Relaxed structures: CoFe

Films of CoFe with (010) faces were cut to different thicknesses. Each has the bulk's composition, and bare surfaces. Indices refer to the conventional cell of the ordered crystal (Cmme). On the cubic axes of the simpler crystal in which Fe and Co aren't told apart, (010) is of the type {110}. The in-plane lattice was held at the bulk's, and all atoms relaxed.

CoFe (Cmme), spin-polarized, relaxed in PBEsol (VASP):
{"group": "Cmme", "cell": {"a": 2.781, "b": 3.954, "c": 7.896}, "sites": [["Co", "4g", 0, 0.25, 0.6246], ["Fe", "4g", 0, 0.25, 0.1267]]}

The (010) surface of CoFe (Cmme), 4.0 Å film, spin-polarized, relaxed in PBEsol (VASP):
8
Lattice="7.8957 0 0 0 2.7806 0 0 0 14.9771" pbc="T T F"
Fe 6.884 0 6.51
Fe 1.012 1.39 6.51
Co 2.964 0 6.566
Co 4.931 1.39 6.566
Co 4.931 0 8.411
Co 2.964 1.39 8.411
Fe 1.012 0 8.467
Fe 6.884 1.39 8.467

The (010) surface of CoFe (Cmme), 5.9 Å film, spin-polarized, relaxed in PBEsol (VASP):
12
Lattice="7.8957 0 0 0 2.7806 0 0 0 16.9542" pbc="T T F"
Fe 6.877 0 6.486
Fe 1.018 1.39 6.486
Co 2.98 0 6.576
Co 4.915 1.39 6.576
Fe 0.995 0 8.477
Co 4.962 0 8.477
Co 2.934 1.39 8.477
Fe 6.901 1.39 8.477
Co 2.98 0 10.378
Co 4.915 1.39 10.378
Fe 6.877 0 10.468
Fe 1.018 1.39 10.468

The (010) surface of CoFe (Cmme), 7.9 Å film, spin-polarized, relaxed in PBEsol (VASP):
16
Lattice="7.8957 0 0 0 2.7806 0 0 0 18.9312" pbc="T T F"
Fe 6.879 0 6.473
Fe 1.016 1.39 6.473
Co 2.981 0 6.58
Co 4.914 1.39 6.58
Fe 0.995 0 8.459
Co 4.949 0 8.471
Co 2.947 1.39 8.471
Fe 6.901 1.39 8.459
Co 2.947 0 10.461
Fe 6.901 0 10.473
Fe 0.995 1.39 10.473
Co 4.949 1.39 10.461
Co 4.914 0 12.351
Co 2.981 1.39 12.351
Fe 1.016 0 12.458
Fe 6.879 1.39 12.458
